Relaxed structures: UCu2Sn2

In UCu2Sn2, every Sn atom was replaced by Si or Ge. Each began in the structure of UCu2Sn2, and the atoms and the lattice relaxed within its symmetry.

UCu2Sn2 (P4/nmm), spin-polarized, unstable to distortion according to a learned potential, relaxed in PBEsol:
{"group": "P4/nmm", "origin": 2, "cell": {"a": 4.34, "c": 10.393}, "sites": [["Cu", "2a", 0.25, 0.75, 0], ["Cu", "2c", 0.25, 0.25, 0.6353], ["Sn", "2b", 0.25, 0.75, 0.5], ["Sn", "2c", 0.25, 0.25, 0.8698], ["U", "2c", 0.25, 0.25, 0.2411]]}
